Crystal record: Pt2SnSiS2 (P21)

This crystal was derived from PtSiS (Pca21) by replacing 50% of the Si by Sn in an ordered pattern.

Structure relaxed by r2SCAN in our DFT code. Also run on that structure: the hybrid HSE06 (our DFT code) and the hybrid HISS+SOC (our DFT code). Relaxed separately: PBEsol (our DFT code).

Computing times, on virtual CPUs of a shared AMD EPYC server
Method | k-points | One run
r2SCAN (our DFT code) | 4×4×4 | 76 s on 1 CPU
PBEsol (our DFT code) | 4×4×4 | 38 s on 1 CPU
LAK (VASP) | 4×4×4 | not given
OFR2 (VASP) | 4×4×4 | not given
HSE06 (our DFT code) | 3×2×3 | 59 s on 1 CPU
HISS+SOC (our DFT code) | 3×2×3 | 3 min on 4 CPUs
One run is the wall time to compute the 12-atom cell from scratch, at fixed geometry with those k-points, plus any analysis of its bands, orbitals and charges, which differs between methods.

The formation energy's elemental references include the S8 molecule. HISS is a doubly range-separated hybrid on PBE, with exact exchange only at middle range.

The crystal is monoclinic (P21). Its primitive cell in POSCAR format:
Pt2SnSiS2
1.0
5.9931 0.0904 0
0.0913 6.0502 0
0 0 5.9465
Sn Si S Pt
2 2 4 4
Direct
0.1203 0.1225 0.3794
0.8797 0.8775 0.8794
0.3969 0.1404 0.8929
0.6031 0.8596 0.3929
0.1193 0.6274 0.111
0.8807 0.3726 0.611
0.3871 0.6427 0.6076
0.6129 0.3573 0.1076
0.0218 0.2634 0.9819
0.9782 0.7366 0.4819
0.5115 0.2349 0.5129
0.4885 0.7651 0.0129

Property | Method and value
Band gap (eV) | r2SCAN gives 0.92, HSE06 gives 1.22, PBEsol gives 0.70, HISS+SOC gives 1.56
Formation energy (eV/atom) | r2SCAN gives −0.714, PBEsol gives −0.693
Volume per atom (Å³) | r2SCAN gives 17.96, PBEsol gives 17.54
Mean static permittivity | r2SCAN gives 20.9
Bulk modulus (GPa) | PBEsol gives 145
Harmonic-mean electron mass (m_e) | r2SCAN gives 0.245, PBEsol gives 0.246

In r2SCAN the gap is indirect.

At 0 K, r2SCAN finds no imaginary vibration at the zone centre. Its r2SCAN energy of mixing from PtSiS and PtSnS in the Pca21 structure is +45 meV/atom.